CsTl3Pb4Br12 (Pm)

This crystal was derived from CsPbBr3 (Pnma) by replacing 75% of the Cs by Tl in an ordered pattern.

We optimised the atoms and lattice with plane-wave PBE in Quantum ESPRESSO, keeping the symmetry. We then ran the hybrid PBE0@PBE (GPAW) and r2SCAN (VASP) on the result.

Computing times, on virtual CPUs of a shared server
Method | k-points | One run
PBE (Quantum ESPRESSO) | 2×5×1 | 5.7 min on 8 CPUs
r2SCAN (VASP) | 2×5×1 | not given
PBE0@PBE (GPAW) | 1×3×1 | not given
One run is the wall time to compute the 20-atom cell from scratch, at fixed geometry with those k-points, plus any analysis of its bands, orbitals and charges, which differs between methods.

The PBE0@PBE k-mesh misses a band edge, which was reached by a step of 0.34 eV along the PBE bands. Spin-orbit coupling is left out of the properties listed below, though the crystal holds Pb and Tl. The formation energy's elemental references include the Br2 molecule.

Property | Method and value
Band gap (eV) | PBE gives 2.69, PBE0@PBE gives 4.24, r2SCAN gives 3.10
Formation energy (eV/atom) | PBE gives −1.112
Volume per atom (Å³) | PBE gives 38.16
Harmonic-mean electron mass (m_e) | PBE gives 0.474

In PBE the gap is indirect; the valence edge is mainly Br p; the conduction edge is mainly Pb p. The machine-learned potential PET-OMAD-S has no result, as it relaxes the crystal to another structure.

The crystal is monoclinic (Pm). Its primitive cell in POSCAR format:
CsTl3Pb4Br12
1.0
10.2212 0 0.0751
0 4.5568 0
0.1275 0 16.3882
Br Tl Cs Pb
12 3 1 4
Direct
0.4976 0.25 0.6182
0.1668 0.75 0.714
0.6578 0.25 0.018
0.1476 0.25 0.4948
0.8295 0.75 0.5091
0.0077 0.75 0.104
0.3187 0.25 0.2031
0.704 0.75 0.7879
0.0068 0.25 0.8882
0.4726 0.75 0.3904
0.3512 0.75 0.9686
0.7809 0.25 0.284
0.9456 0.25 0.6791
0.4814 0.25 0.8281
0.5649 0.75 0.1896
0.072 0.75 0.3212
0.8272 0.75 0.9497
0.1915 0.25 0.0427
0.6617 0.25 0.4461
0.3147 0.75 0.5629